Relaxed structures: CdZn4Se5

Films of CdZn4Se5 with (11-20) faces were cut to different thicknesses. Each has the bulk's composition, and bare surfaces. Indices refer to the conventional cell of the ordered crystal (R3m). On the cubic axes of the simpler crystal in which Zn and Cd aren't told apart, (11-20) is of the type {110}. The in-plane lattice was held at the bulk's, and all atoms relaxed.

CdZn4Se5 (R3m), relaxed in PBEsol (VASP):
{"group": "R3m", "cell": {"a": 4.041, "c": 49.844}, "sites": [["Cd", "3a", 0, 0, 0.9988], ["Se", "3a", 0, 0, 0.1501], ["Se", "3a", 0, 0, 0.3543], ["Se", "3a", 0, 0, 0.5481], ["Se", "3a", 0, 0, 0.752], ["Se", "3a", 0, 0, 0.9463], ["Zn", "3a", 0, 0, 0.1991], ["Zn", "3a", 0, 0, 0.4031], ["Zn", "3a", 0, 0, 0.5971], ["Zn", "3a", 0, 0, 0.801]]}

The (11-20) surface of CdZn4Se5 (R3m), 4.0 Å film, relaxed in PBEsol (VASP):
20
Lattice="16.7778 0 0 -0.9734 6.9317 0 0 0 15.0208" pbc="T T F"
Se 15.483 1.116 6.106
Se 1.927 4.101 6.334
Se 8.754 2.566 6.36
Se 11.696 5.255 6.362
Se 4.843 6.796 6.359
Zn 13.422 0.468 7.134
Zn 6.608 1.954 7.225
Cd -0.389 3.287 7.186
Zn 9.544 4.657 7.221
Zn 2.697 6.191 7.232
Zn 10.03 1.191 7.8
Zn 3.183 2.725 7.788
Zn 6.121 5.42 7.796
Cd -0.876 6.752 7.834
Zn 12.935 3.933 7.887
Se 2.414 0.636 8.687
Se 12.183 1.789 8.659
Se 5.33 3.331 8.662
Se 8.267 6.032 8.66
Se 14.996 4.582 8.914

The (11-20) surface of CdZn4Se5 (R3m), 6.1 Å film, relaxed in PBEsol (VASP):
30
Lattice="16.7778 0 0 -0.9734 6.9317 0 0 0 17.0416" pbc="T T F"
Se 15.607 0.947 6.155
Se 8.882 2.437 6.397
Se 2.146 3.902 6.372
Se 11.761 5.18 6.387
Se 4.981 6.65 6.397
Cd -0.324 3.295 6.77
Zn 13.403 0.48 6.922
Zn 6.629 1.929 6.979
Zn 9.516 4.659 6.974
Zn 2.731 6.131 6.981
Cd 16.537 0.2 8.521
Se 2.425 0.554 8.521
Zn 9.727 1.531 8.521
Se 12.188 1.824 8.521
Zn 2.913 3.002 8.521
Se 5.375 3.294 8.521
Zn 12.573 4.287 8.521
Se 15.02 4.565 8.521
Zn 5.813 5.739 8.521
Se 8.269 6.027 8.521
Zn 13.403 0.48 10.12
Zn 6.629 1.929 10.063
Zn 9.516 4.659 10.068
Zn 2.731 6.131 10.061
Cd -0.324 3.295 10.272
Se 8.882 2.437 10.645
Se 4.981 6.65 10.645
Se 2.146 3.902 10.67
Se 11.761 5.18 10.655
Se 15.607 0.947 10.886

The (11-20) surface of CdZn4Se5 (R3m), 8.1 Å film, relaxed in PBEsol (VASP):
40
Lattice="16.7778 0 0 -0.9734 6.9317 0 0 0 19.0624" pbc="T T F"
Se 15.556 0.992 6.014
Se 2.146 3.905 6.35
Se 8.863 2.447 6.38
Se 11.765 5.177 6.377
Se 5.003 6.641 6.385
Cd -0.296 3.242 6.863
Zn 13.439 0.454 6.984
Zn 6.657 1.884 7.093
Zn 9.56 4.619 7.085
Zn 2.792 6.088 7.083
Cd 16.652 0.109 8.21
Zn 9.781 1.465 8.392
Zn 2.958 2.925 8.405
Zn 12.654 4.209 8.407
Zn 5.894 5.656 8.41
Se 2.479 0.504 8.586
Se 12.218 1.777 8.573
Se 5.399 3.244 8.609
Se 15.076 4.529 8.599
Se 8.324 5.982 8.612
Se 15.563 1.064 10.463
Se 8.811 2.517 10.45
Se 1.992 3.97 10.477
Se 11.731 5.243 10.49
Se 4.912 6.709 10.454
Zn 13.141 0.743 10.655
Zn 6.38 2.19 10.653
Zn 9.294 4.931 10.67
Zn 2.471 6.391 10.658
Cd 16.165 3.575 10.852
Zn 10.046 1.153 11.977
Zn 3.279 2.623 11.98
Zn 6.171 5.35 11.969
Zn 12.952 3.919 12.079
Cd -0.782 6.708 12.199
Se 2.633 0.439 12.713
Se 12.252 1.711 12.686
Se 5.49 3.175 12.678
Se 8.376 5.913 12.682
Se 15.069 4.458 13.049
